Crystal record: Gd2Zn2Cu (C2/m)

This crystal was modelled from La2Au2Cu (C2/m) by replacing Au by Zn, then replacing La by Gd.

How was it computed?
Our DFT code relaxed the cell in PBEsol, with our DFT code's soft PAW datasets, plane waves to 420 eV, Gaussian smearing of 0.1 eV. A copy was also relaxed with the hybrid HSE06 (our DFT code).

Computing times, on virtual CPUs of a shared AMD EPYC server
Method | k-points | One run
PBEsol (our DFT code) | 8×8×3 | 82 s on 2 CPUs
r2SCAN (our DFT code) | 8×8×3 | 86 s on 2 CPUs
HSE06 (our DFT code) | 8×8×3 | 92 s on 16 CPUs
HISS (our DFT code) | 8×8×3 | 98 s on 16 CPUs
One run is the wall time to compute the 10-atom cell from scratch, at fixed geometry with those k-points, plus any analysis of its bands, orbitals and charges, which differs between methods.

PBEsol: Without U the 4f levels lie too near the Fermi level. HSE06: An open 4f shell can settle in one of several states, which need not be the lowest. HSE06 tends to make a metal's bands too wide and its moments too large, so a GGA is often nearer to measurement. Bulk Gd2Zn2Cu was computed with parallel spins. At its relaxed geometry under PBEsol, the lower of two antiparallel starts ends within 15 meV per magnetic atom, so the true order is left open.

Where are the atoms?
The crystal is monoclinic (C2/m). Its primitive cell in POSCAR format:
Gd2Zn2Cu
1.0
4.9556 -2.1887 -0.0429
4.9556 2.1887 -0.0429
-4.642 0 9.3804
Cu Gd Zn
2 4 4
Direct
0.2738 0.2738 0.6504
0.7262 0.7262 0.3496
0.0154 0.0154 0.3356
0.9846 0.9846 0.6644
0.1981 0.1981 0.1127
0.8019 0.8019 0.8873
0.354 0.354 0.4392
0.646 0.646 0.5608
0.4938 0.4938 0.1171
0.5062 0.5062 0.8829

What does the calculation predict?
Property | Method and value
Formation energy (eV/atom) | PBEsol gives −0.291, HSE06 gives −0.255
Spin moment per atom (μB) | PBEsol gives 2.93, HSE06 gives 3.08
Volume per atom (Å³) | PBEsol gives 20.26, HSE06 gives 21.77
Bulk modulus (GPa) | PBEsol gives 69

It has no band gap in PBEsol. It has none in HSE06 or HISS either. r2SCAN-L in the program VASP has no result, as it failed a test of convergence.

What is known of its stability?
At 0 K, PBEsol finds no imaginary vibration at the zone centre.